Magnetic moments of Zn3BiFeO6 (Cm)

The starting structure is that of Zn3InGaO6 (R3m), with Ga replaced by Fe, and In replaced by Bi.

VASP relaxed the atoms and the lattice in PBE+U, with PBE PAW potentials (O, Fe_pv, Zn, Bi), a 520 eV cutoff, Gaussian smearing of 0.05 eV, U = 5.3 eV on Fe d and 7×4×2 k-points along the computed cell's own vectors. r2SCAN was run once at that geometry, with no U, from the same starting spins. The spins are collinear and spin–orbit coupling is left out, so no moment has an orbital part. An atom's moment is the part within a sphere round it, so the atoms' moments needn't add up to the cell's. In a test, such moments on V to Ni lay typically 0.2 to 0.4 μB from measured ordered moments. In a test, a search of spin orders like the one below ended with antiparallel spins for three in four known antiferromagnets, and with parallel ones for seven in eight ferromagnets.

Computing times, on virtual CPUs of a shared Intel Xeon server
Method | k-points | Work | Runs | Total CPU time
PBE+U (VASP) | 7×4×2 | 1 cell of 22 atoms, relaxed | 8 | 18 h
r2SCAN (VASP) | 7×4×2 | 1 cell of 22 atoms, fixed geometry | 1 | 82 min
A total includes any relaxation, mostly from another method's geometry, and further runs for band edges, spin states, other properties or references, whose cells and meshes can differ.

The relaxed crystal lies within 0.1 Å of the higher symmetry R3m. In a test of crystals so near a higher symmetry, about one in twenty had stopped over 1 meV per atom short of its minimum. The PBE+U formation energy is against the pure elements, each relaxed by the same method but with no U on Fe. It includes the fitted corrections of Wang et al. (2021) that the Materials Project uses: −0.687 eV for each O and −2.256 eV for each Fe. In a test on known compounds, such values lay typically 0.05 eV per atom from measured enthalpies, and over 0.18 in one case of ten. It doesn't show whether the crystal is stable against other compounds.

Net spin moment of the 22-atom cell: PBE+U gives 0.00 μB, r2SCAN gives 0.00 μB
Formation energy: PBE+U gives −1.665 eV/atom
Volume: PBE+U gives 13.29 Å³ per atom

In PBE+U the state given has antiparallel spins that cancel, and a gap at the computed k-points. Its spins started with sizes of 5 μB on Fe. The cell was doubled to hold this order. The crystal was first relaxed from a start with parallel spins, and two other patterns of signs were then tried at that geometry. The lower lay 135 meV per atom of Fe below the first state, so it was relaxed in its turn and is the one given. The first had parallel spins, with a net moment of 9.99 μB for this cell. An order that wasn't tried may lie lower. The relaxation kept the symmetry of the atoms and their starting spins. Any distortions of under 0.02 Å were then averaged out. The crystal started in the space group R3m and ended in Cm. That change may belong to this one state at 0 K, and need not be seen in a sample.

The crystal is monoclinic (Cm). Its 22-atom cell in extended XYZ format, in Å:
22
Lattice="-1.7217 2.982 0 5.1686 2.9841 0.0002 -1.7233 -0.995 -14.2233" pbc="T T T"
O 0.001 1.989 -10.44
O -0.001 -0.001 -3.884
O 0.001 0 -7.899
O 0.01 1.994 -5.895
O 0.001 1.989 -1.351
O -0.001 -0.001 -12.973
O 3.447 1.99 -10.439
O 1.722 2.982 -3.884
O 1.724 2.983 -7.899
O 3.455 1.995 -5.895
O 3.446 1.99 -1.351
O 1.722 2.982 -12.973
Fe -0.013 -0.008 -5.884
Fe 1.71 2.976 -5.884
Zn 0.001 0 -10.985
Zn 0 1.988 -3.323
Zn 0.002 1.989 -8.44
Zn 1.724 2.983 -10.984
Zn 3.445 1.989 -3.323
Zn 3.447 1.99 -8.439
Bi 0 0 -0.043
Bi 1.723 2.983 -0.043

Spin moments in μB, in the same order of atoms:
PBE+U: 0.00 0.09 0.08 0.06 0.00 0.00 0.00 −0.09 −0.08 −0.06 0.00 0.00 4.24 −4.24 0.00 0.00 0.00 0.00 0.00 0.00 0.00 0.00
r2SCAN: 0.00 0.11 0.10 0.08 0.00 0.00 0.00 −0.11 −0.10 −0.08 0.00 0.00 4.00 −4.00 0.00 0.00 0.00 0.00 0.00 0.00 0.00 0.00